Relaxed structures: WInO4

In WInO4, a fraction x of the W atoms was replaced by Mo. Every composition used one cell of 12 atoms with 2 of these sites, and the atoms and the lattice relaxed.

WInO4 (P21/c), relaxed in r2SCAN (VASP):
{"group": "P2_1/c", "cell": {"a": 5.731, "b": 4.765, "c": 5.713, "beta": 110.79}, "sites": [["In", "2a", 0, 0, 0], ["O", "4e", 0.1743, 0.1716, 0.3724], ["O", "4e", 0.374, 0.7218, 0.6831], ["W", "2d", 0.5, 0, 0.5]]}

WInO4 (P21/c), relaxed in PBEsol (VASP):
{"group": "P2_1/c", "cell": {"a": 5.727, "b": 4.773, "c": 5.694, "beta": 110.6}, "sites": [["In", "2a", 0, 0, 0], ["O", "4e", 0.175, 0.1694, 0.3742], ["O", "4e", 0.3758, 0.7212, 0.6843], ["W", "2d", 0.5, 0, 0.5]]}

MoWIn2O8 (P-1), spin-polarized, relaxed in PBEsol (VASP) (doubtful):
{"group": "P-1", "cell": {"a": 4.777, "b": 5.68, "c": 5.701, "alpha": 69.26, "beta": 89.26, "gamma": 89.82}, "sites": [["In", "1a", 0, 0, 0], ["In", "1e", 0.5, 0.5, 0], ["Mo", "1g", 0, 0.5, 0.5], ["O", "2i", 0.1711, 0.6284, 0.1675], ["O", "2i", 0.2211, 0.178, 0.6304], ["O", "2i", 0.2805, 0.6877, 0.6192], ["O", "2i", 0.3292, 0.1235, 0.1781], ["W", "1f", 0.5, 0, 0.5]]}

MoInO4 (P21/c), spin-polarized, relaxed in PBEsol (VASP) (doubtful):
{"group": "P2_1/c", "cell": {"a": 5.68, "b": 4.781, "c": 5.665, "beta": 110.92}, "sites": [["In", "2a", 0, 0, 0], ["Mo", "2d", 0.5, 0, 0.5], ["O", "4e", 0.1731, 0.1708, 0.3751], ["O", "4e", 0.3764, 0.7203, 0.6833]]}
